CaSb2O4 (I4/mmm)

This crystal was derived from SrBi2O4 (C2/m) by replacing Bi by In, then replacing Sr by Ca, then replacing In by Sb.

Structure relaxed by r2SCAN in the program VASP. Also run on that structure: the hybrid HSE06 (VASP). Relaxed separately: PBEsol (VASP) and the machine-learned potential SevenNet-0.

Computing times, on virtual CPUs of a shared Intel Xeon server
Method | k-points | One run
r2SCAN (VASP) | 8×8×8 | 3.3 min on 1 CPU
PBEsol (VASP) | 8×8×8 | 88 s on 1 CPU
SCAN (VASP) | 8×8×8 | 3.6 min on 1 CPU
TASK (VASP) | 8×8×8 | 2.3 min on 1 CPU
DSH (VASP) | 4×4×4 | 3.9 min on 12 CPUs
HSE06 (VASP) | 5×5×5 | 8.1 min on 16 CPUs
SevenNet-0 | n/a | under 1 s on 1 CPU
One run is the wall time to compute the 7-atom cell from scratch, at fixed geometry with those k-points, plus any analysis of its bands, orbitals and charges, which differs between methods. One run of DSH (VASP) leaves out the run for its permittivity. Semilocal runs correct the energies, forces and stresses of HSE06 (VASP) for a coarse k-mesh, and a single run's time leaves them out.

An atom moved by 1.1 Å as the cell relaxed, so its bonds may not be those that it was built with. A machine-learned potential finds that this structure, once disturbed, distorts and gains at least 246 meV per atom. Spin-orbit coupling is left out of the properties listed below, though the crystal holds Sb. The HSE06 k-mesh is coarse, which can put its gap about 0.05 eV off.

Property | r2SCAN | HSE06 | PBEsol | SevenNet-0
Band gap (eV) | 1.72 | 2.16 | 1.26 | n/a
Formation energy (eV/atom) | −1.814 | n/a | −1.741 | −1.700
Volume per atom (Å³) | 15.12 | n/a | 14.84 | 15.18
Harmonic-mean electron mass (m_e) | 0.324 | 0.303 | 0.289 | n/a
Harmonic-mean hole mass (m_e) | 1.91 | 0.81 | 2.36 | n/a
Long-wavelength refractive index | n/a | n/a | 2.75 | n/a
Highest TO phonon at Γ (cm⁻¹) | n/a | n/a | 778 | 763

In r2SCAN the gap is nearly direct.

At 0 K, PBEsol finds it unstable, with imaginary vibration at the zone centre (down to 192i cm⁻¹).

The crystal is tetragonal (I4/mmm). Its primitive cell in extended XYZ format, in Å:
7
Lattice="-0.1205 2.2956 2.2925 -0.1205 -2.2956 2.2925 10.1511 0 -1.765" pbc="T T T"
O 2.088 0 1.259
O 7.821 0 1.561
O 3.649 0 3.64
O 6.261 0 -0.82
Ca 4.955 0 1.41
Sb 1.743 0 3.54
Sb 8.167 0 -0.72

Sb has 5 O at 1.91 to 2.31 Å.